Computed properties of ZrAuCuZn (F-43m)

This crystal was built from HfAuCuZn (F-43m) by replacing Hf by Zr.

How was it computed?
We optimised the atoms and lattice with plane-wave r2SCAN in our DFT code, keeping the symmetry. For comparison we relaxed it with the hybrid HSE06 (our DFT code).

Computing times, on virtual CPUs of a shared AMD EPYC server
Method | k-points | One run
r2SCAN (our DFT code) | 10×10×10 | 35 s on 1 CPU
rMS-RPBEl (VASP) | 10×10×10 | not given
r2SCAN+SOC (our DFT code) | 10×10×10 | 3.2 min on 1 CPU
HSE06 (our DFT code) | 8×8×8 | 42 s on 4 CPUs
HSEsol (our DFT code) | 8×8×8 | 38 s on 4 CPUs
One run is the wall time to compute the 4-atom cell from scratch, at fixed geometry with those k-points, plus any analysis of its bands, orbitals and charges, which differs between methods.

The plasma energy is the unscreened one, from the bands' slopes on the Fermi surface, which was sampled on a fine grid of its own, and not on the k-mesh. It is not the plasmon's energy, which is shifted by transitions between bands. Among metals that have been measured, Drude fits to optical data mostly come within 10% of such values for simple and noble metals. They are up to about 40% lower for transition metals and their compounds, and lower still for strongly correlated ones. Spin-orbit coupling can matter with Au: in tests on metals with 5d elements, it lowered the plasma energy by 5% typically and 17% at most. The product ρλ of resistivity and mean free path follows from the Fermi surface alone, which was sampled on a fine grid of its own, and not on the k-mesh. It assumes one mean free path λ for all electrons, and gives neither ρ nor λ by itself. The smaller it is, the less resistivity a thin film's or wire's surfaces add. As a guide to real films it is rough: among metals that have been measured, fits to resistivity against thickness match it for some, and are larger for most, at times tenfold. Spin-orbit coupling can matter with Au: in tests on W and Pt, it raised ρλ by 10 to 25%. HSE06 tends to make a metal's bands too wide and its moments too large, so a GGA is often nearer to measurement.

Where are the atoms?
The crystal is cubic (F-43m). Its primitive cell in extended XYZ format, in Å:
4
Lattice="0 3.1955 3.1955 3.1955 0 3.1955 3.1955 3.1955 0" pbc="T T T"
Cu 4.793 4.793 4.793
Zn 3.196 3.196 3.196
Zr 0 0 0
Au 1.598 1.598 1.598

What is known of its stability?
At 0 K, PBEsol in our DFT code finds an imaginary vibration in a supercell of 256 atoms, which may only come from too few k-points, though HSE06 finds no imaginary vibration at the zone centre.

What does the calculation predict?
Property | Method and value
Formation energy (eV/atom) | r2SCAN gives −0.367, HSE06 gives −0.387
Volume per atom (Å³) | r2SCAN gives 16.32, HSE06 gives 16.48
Drude plasma energy (mean over directions), in eV | r2SCAN gives 4.26
Resistivity times mean free path, ρλ (mean over directions), in 10⁻¹⁶ Ω m² | r2SCAN gives 16.2

It has no band gap in r2SCAN, and the states at the Fermi level are mainly Zr d. It has none in HSE06 or HSEsol either.